Relaxed structures: InGaTe2

In InGaTe2, one Ga atom in 7 was replaced by Ge or Sn. All runs used one cell of 28 atoms, in which the atoms and the lattice relaxed.

InGaTe2 (R-3m), relaxed in PBE (GPAW):
{"group": "R-3m", "cell": {"a": 4.338, "c": 20.847}, "sites": [["Ga", "3a", 0, 0, 0], ["In", "3b", 0, 0, 0.5], ["Te", "6c", 0, 0, 0.2528]]}

Ge substituting for Ga in InGaTe2 (R-3m), 1 in 7, relaxed in r2SCAN (VASP):
{"group": "R-3", "cell": {"a": 11.403, "c": 20.828}, "sites": [["Ga", "18f", 0.0473, 0.8096, 0.6665], ["Ge", "3a", 0, 0, 0], ["In", "3b", 0, 0, 0.5], ["In", "18f", 0.0485, 0.811, 0.1663], ["Te", "6c", 0, 0, 0.2526], ["Te", "18f", 0.0473, 0.8092, 0.4143], ["Te", "18f", 0.0478, 0.81, 0.9197]]}

Ge substituting for Ga in InGaTe2 (R-3m), 1 in 7, relaxed in PBE (GPAW):
{"group": "R-3", "cell": {"a": 11.463, "c": 20.959}, "sites": [["Ga", "18f", 0.0471, 0.8094, 0.6664], ["Ge", "3a", 0, 0, 0], ["In", "3b", 0, 0, 0.5], ["In", "18f", 0.0484, 0.8111, 0.1664], ["Te", "6c", 0, 0, 0.2532], ["Te", "18f", 0.0473, 0.8092, 0.4139], ["Te", "18f", 0.0479, 0.8103, 0.9202]]}

Sn substituting for Ga in InGaTe2 (R-3m), 1 in 7, relaxed in r2SCAN (VASP):
{"group": "R-3", "cell": {"a": 11.462, "c": 20.939}, "sites": [["Ga", "18f", 0.0442, 0.8091, 0.6665], ["In", "3b", 0, 0, 0.5], ["In", "18f", 0.0529, 0.8147, 0.1655], ["Sn", "3a", 0, 0, 0], ["Te", "6c", 0, 0, 0.2516], ["Te", "18f", 0.046, 0.8093, 0.4145], ["Te", "18f", 0.0509, 0.8058, 0.9176]]}

Sn substituting for Ga in InGaTe2 (R-3m), 1 in 7, relaxed in PBE (GPAW):
{"group": "R-3", "cell": {"a": 11.523, "c": 21.051}, "sites": [["Ga", "18f", 0.0443, 0.8089, 0.6665], ["In", "3b", 0, 0, 0.5], ["In", "18f", 0.0532, 0.8152, 0.1653], ["Sn", "3a", 0, 0, 0], ["Te", "6c", 0, 0, 0.252], ["Te", "18f", 0.0459, 0.8092, 0.4141], ["Te", "18f", 0.0513, 0.8057, 0.9181]]}
